Relaxed structures: TaNbN2

In TaNbN2, every Nb atom was replaced by V or Ru. Each began in the structure of TaNbN2, and the atoms and the lattice relaxed within its symmetry.

TaRuN2 (P3m1), held on the lattice of TaNbN2, relaxed in PBE (Quantum ESPRESSO):
{"group": "P3m1", "cell": {"a": 3.169, "c": 6.06}, "sites": [["N", "1b", "1/3", "2/3", 0.3609], ["N", "1c", "2/3", "1/3", 0.8774], ["Ru", "1b", "1/3", "2/3", 0.9909], ["Ta", "1c", "2/3", "1/3", 0.5408]]}
